Relaxed structures: YInO3

In YInO3, one In atom in 6 was replaced by Ti, Sb or Tl. All runs used one cell of 30 atoms, in which the atoms and the lattice relaxed.

Ti substituting for In in YInO3 (P63cm), 1 in 6, relaxed in r2SCAN:
30
Lattice="6.2663 0 0.0418 -3.1331 5.4242 -0.0209 0.0814 0 12.2438" pbc="T T T"
Y 3.089 1.795 0.408
Y -0.045 3.629 0.387
O 5.269 1.683 1.217
O 2.136 3.742 1.196
O 1.861 0 1.29
O 3.041 1.642 2.992
O -0.092 3.782 2.971
Ti 2.117 0 3.253
In 5.23 1.8 3.286
In 2.097 3.624 3.265
O 0.232 0 3.571
O 2.367 0 5.16
O -1.05 1.942 5.298
O 2.083 3.483 5.319
Y 0.088 0 6.029
Y 3.218 1.815 6.51
Y 0.085 3.61 6.489
O 1.045 1.653 7.229
O -2.088 3.772 7.208
O 4.406 0 7.25
O 3.202 1.815 9.034
O 0.069 3.61 9.013
In 4.238 0 9.392
In 1.111 1.804 9.376
In -2.022 3.621 9.355
O 6.321 0 9.811
O 4.049 0 11.516
O 1.187 1.95 11.495
O 4.32 3.474 11.516
Y 6.316 0 12.233

Ti substituting for In in YInO3 (P63cm), 1 in 6, relaxed in PBEsol:
30
Lattice="6.2458 0 0.0459 -3.1229 5.4058 -0.023 0.0896 0 12.1887" pbc="T T T"
Y 3.074 1.787 0.419
Y -0.049 3.619 0.396
O 5.249 1.674 1.209
O 2.126 3.732 1.186
O 1.844 0 1.281
O -0.092 3.771 2.938
O 3.03 1.635 2.961
Ti 2.112 0 3.239
In 5.213 1.793 3.278
In 2.09 3.613 3.255
O 0.237 0 3.569
O 2.373 0 5.138
O -1.038 1.938 5.283
O 2.085 3.468 5.306
Y 0.097 0 5.998
Y 3.216 1.808 6.486
Y 0.093 3.597 6.463
O 4.403 0 7.211
O 1.048 1.646 7.188
O -2.075 3.76 7.165
O 0.076 3.598 8.948
O 3.199 1.808 8.971
In 1.115 1.798 9.338
In -2.008 3.607 9.315
In 4.231 0 9.356
O 6.307 0 9.79
O 4.038 0 11.478
O 1.189 1.948 11.456
O 4.312 3.458 11.479
Y 6.301 0 12.184

Ti substituting for In in YInO3 (P63cm), 1 in 6, relaxed in r2SCAN+rVV10:
30
Lattice="6.2481 0 0.0416 -3.124 5.408 -0.0208 0.0811 0 12.216" pbc="T T T"
Y 3.08 1.79 0.408
Y -0.044 3.618 0.387
O 5.256 1.674 1.216
O 2.132 3.734 1.195
O 1.851 0 1.288
O 3.033 1.64 2.982
O -0.091 3.768 2.961
Ti 2.111 0 3.245
In 5.214 1.794 3.279
In 2.09 3.614 3.258
O 0.229 0 3.564
O 2.365 0 5.148
O -1.049 1.94 5.285
O 2.075 3.468 5.306
Y 0.087 0 6.013
Y 3.208 1.809 6.497
Y 0.084 3.599 6.476
O 4.397 0 7.233
O 1.04 1.645 7.212
O -2.084 3.763 7.191
O 3.193 1.809 9.01
O 0.069 3.599 8.989
In -2.016 3.61 9.334
In 4.226 0 9.371
In 1.108 1.798 9.355
O 6.302 0 9.792
O 4.033 0 11.49
O 1.184 1.948 11.47
O 4.308 3.46 11.491
Y 6.297 0 12.202

Sb substituting for In in YInO3 (P63cm), 1 in 6, relaxed in r2SCAN:
30
Lattice="6.3419 0 -0.0468 -3.1709 5.4383 0.0234 -0.0913 0 12.3222" pbc="T T T"
Y 3.234 1.812 0.306
Y 0.063 3.626 0.329
O 2.06 0 1.009
O -0.913 1.69 1.188
O 2.258 3.749 1.165
O 3.142 1.711 2.908
O -0.028 3.727 2.931
Sb 2 0 3.216
In -1.102 1.859 3.299
In 2.068 3.579 3.276
O 5.91 0 3.82
O 2.274 0 5.292
O -1.24 2.083 5.385
O 1.931 3.356 5.362
Y 6.237 0 6.074
Y 3.109 1.825 6.524
Y -0.062 3.613 6.547
O 4.349 0 7.281
O 0.906 1.644 7.321
O -2.265 3.795 7.345
O 3.117 1.81 9.063
O -0.054 3.629 9.087
In 4.191 0 9.384
In 1.011 1.808 9.409
In -2.16 3.63 9.433
O -0.049 0 9.822
O 4.056 0 11.467
O 1.098 1.976 11.488
O -2.073 3.462 11.511
Y -0.038 0 12.247

Sb substituting for In in YInO3 (P63cm), 1 in 6, relaxed in PBEsol:
30
Lattice="6.3132 0 -0.0282 -3.1566 5.4269 0.0141 -0.0551 0 12.281" pbc="T T T"
Y 3.196 1.811 0.329
Y 0.04 3.616 0.343
O 1.997 0 1.03
O 2.227 3.755 1.145
O -0.93 1.672 1.16
O 3.154 1.758 2.875
O -0.003 3.669 2.889
Sb 2.013 0 3.232
In -1.076 1.845 3.278
In 2.08 3.582 3.264
O 6.069 0 3.757
O 2.268 0 5.342
O -1.198 2.032 5.37
O 1.958 3.395 5.356
Y 6.247 0 6.079
Y 3.118 1.819 6.524
Y -0.039 3.608 6.538
O 4.355 0 7.269
O 0.925 1.649 7.294
O 4.081 3.778 7.28
O 3.121 1.806 9.017
O -0.036 3.621 9.031
In 4.185 0 9.373
In 1.023 1.808 9.389
In -2.133 3.619 9.403
O -0.031 0 9.807
O 4.031 0 11.453
O 1.113 1.978 11.466
O -2.044 3.449 11.48
Y -0.029 0 12.205

Sb substituting for In in YInO3 (P63cm), 1 in 6, relaxed in r2SCAN+rVV10:
30
Lattice="6.3197 0 -0.0477 -3.1598 5.4222 0.0239 -0.0929 0 12.2964" pbc="T T T"
Y 3.225 1.807 0.307
Y 0.065 3.615 0.331
O 2.05 0 1.01
O -0.906 1.681 1.186
O 2.254 3.741 1.162
O 3.131 1.705 2.895
O -0.029 3.718 2.919
Sb 1.984 0 3.206
In -1.098 1.858 3.292
In 2.061 3.564 3.268
O 5.886 0 3.811
O 2.264 0 5.28
O 1.92 3.344 5.35
O -1.239 2.078 5.374
Y 6.215 0 6.057
Y 3.097 1.818 6.511
Y -0.063 3.604 6.535
O 4.334 0 7.266
O 0.901 1.637 7.307
O -2.259 3.785 7.33
O 3.105 1.805 9.042
O -0.054 3.618 9.066
In 4.175 0 9.365
In 1.007 1.803 9.391
In -2.153 3.62 9.414
O -0.05 0 9.804
O 4.036 0 11.443
O 1.097 1.972 11.465
O -2.063 3.45 11.489
Y -0.039 0 12.221

Tl substituting for In in YInO3 (P63cm), 1 in 6, relaxed in r2SCAN:
30
Lattice="6.3175 0 -0.0165 -3.1588 5.4744 0.0083 -0.0322 0 12.2758" pbc="T T T"
Y 3.19 1.845 0.36
Y 0.031 3.63 0.368
O 1.957 0 1.128
O -0.948 1.659 1.132
O 2.21 3.815 1.124
O 3.204 1.905 2.849
O 0.045 3.569 2.857
In 2.105 3.647 3.249
Tl 2.1 0 3.258
In -1.054 1.827 3.257
O 6.207 0 3.689
O 5.135 2.001 5.34
O 1.976 3.473 5.348
O 2.25 0 5.367
Y 6.259 0 6.079
Y 3.132 1.845 6.524
Y -0.027 3.629 6.532
O 4.343 0 7.282
O 0.936 1.667 7.298
O 4.095 3.808 7.289
O 3.136 1.831 9.04
O -0.023 3.643 9.049
In 4.179 0 9.381
In 1.031 1.821 9.394
In -2.128 3.654 9.403
O 6.287 0 9.764
O 3.999 0 11.455
O 1.132 1.977 11.468
O -2.027 3.497 11.476
Y 6.281 0 12.186

Tl substituting for In in YInO3 (P63cm), 1 in 6, relaxed in PBEsol:
30
Lattice="6.296 0 -0.0165 -3.148 5.456 0.0083 -0.0322 0 12.2339" pbc="T T T"
Y 3.178 1.838 0.361
Y 0.03 3.618 0.37
O 1.95 0 1.114
O -0.944 1.653 1.122
O 2.204 3.803 1.114
O 3.191 1.894 2.817
O 0.043 3.561 2.825
In -1.051 1.821 3.249
In 2.097 3.634 3.241
Tl 2.094 0 3.25
O 6.191 0 3.694
O 5.116 1.995 5.33
O 1.968 3.461 5.338
O 2.243 0 5.362
Y 6.239 0 6.062
Y 3.121 1.838 6.505
Y -0.027 3.618 6.514
O 4.33 0 7.251
O 0.931 1.661 7.265
O 4.079 3.795 7.257
O 3.125 1.824 8.987
O -0.023 3.632 8.995
In 4.165 0 9.352
In 1.027 1.815 9.364
In -2.121 3.641 9.373
O 6.266 0 9.75
O 3.985 0 11.425
O 1.129 1.973 11.438
O -2.019 3.483 11.446
Y 6.261 0 12.147

Tl substituting for In in YInO3 (P63cm), 1 in 6, relaxed in r2SCAN+rVV10:
30
Lattice="6.2973 0 -0.0169 -3.1487 5.4572 0.0084 -0.0329 0 12.252" pbc="T T T"
Y 3.179 1.838 0.36
Y 0.03 3.619 0.369
O 1.948 0 1.125
O -0.943 1.651 1.131
O 2.205 3.806 1.123
O 3.193 1.897 2.84
O 0.044 3.56 2.848
In 2.098 3.636 3.243
Tl 2.093 0 3.253
In -1.051 1.821 3.251
O 6.189 0 3.683
O 5.116 1.997 5.328
O 1.967 3.46 5.336
O 2.245 0 5.358
Y 6.239 0 6.065
Y 3.121 1.839 6.512
Y -0.028 3.619 6.52
O 4.331 0 7.268
O 0.931 1.659 7.284
O 4.079 3.798 7.275
O 3.125 1.825 9.02
O -0.024 3.632 9.029
In 4.165 0 9.363
In 1.027 1.815 9.376
In -2.122 3.642 9.385
O 6.266 0 9.747
O 3.983 0 11.433
O 1.129 1.974 11.446
O -2.019 3.483 11.454
Y 6.262 0 12.16
